Relaxed structures: Ni2SiO4

The amount of C in Ni2SiO4 was varied, by putting it in place of one O atom in cells of 56 and 14 atoms. In each cell the atoms and the lattice relaxed.

C substituting for O in Ni2SiO4 (Fd-3m), 3.12% C, spin-polarized, relaxed in r2SCAN:
{"group": "R3m", "cell": {"a": 11.355, "c": 13.999}, "sites": [["C", "3a", 0, 0, 0.1314], ["Ni", "3a", 0, 0, 0.3754], ["Ni", "9b", 0.0003, 0.5001, 0.3743], ["Ni", "9b", 0.0834, 0.1668, 0.5416], ["Ni", "9b", 0.1625, 0.0812, 0.2063], ["Ni", "18c", 0.0009, 0.2511, 0.8747], ["O", "3a", 0, 0, 0.6311], ["O", "9b", 0.0004, 0.5002, 0.6317], ["O", "9b", 0.0794, 0.1588, 0.789], ["O", "9b", 0.0879, 0.1758, 0.2961], ["O", "9b", 0.1597, 0.0798, 0.9578], ["O", "9b", 0.1672, 0.3343, 0.4524], ["O", "9b", 0.1761, 0.088, 0.4568], ["O", "18c", 0.0072, 0.2515, 0.123], ["O", "18c", 0.0875, 0.413, 0.2937], ["Si", "3a", 0, 0, 0.7494], ["Si", "3a", 0, 0, 0.9959], ["Si", "9b", 0.0007, 0.5004, 0.7495], ["Si", "9b", 0.167, 0.334, 0.334]]}

C substituting for O in Ni2SiO4 (Fd-3m), 12.5% C, spin-polarized, relaxed in r2SCAN:
14
Lattice="0.0703 4.066 4.066 4.066 0.0703 4.066 4.066 4.066 0.0703" pbc="T T T"
Si 0.017 0.017 0.017
Si 2.067 2.067 2.067
O 3.012 3.012 3.012
Ni 5.136 3.105 3.105
Ni 3.105 5.136 3.105
O 5.154 5.154 3.069
Ni 3.105 3.105 5.136
Ni 5.138 5.138 5.138
O 7.184 5.1 5.1
O 5.1 7.184 5.1
O 5.154 3.069 5.154
O 3.069 5.154 5.154
C 7.125 7.125 7.125
O 5.1 5.1 7.184
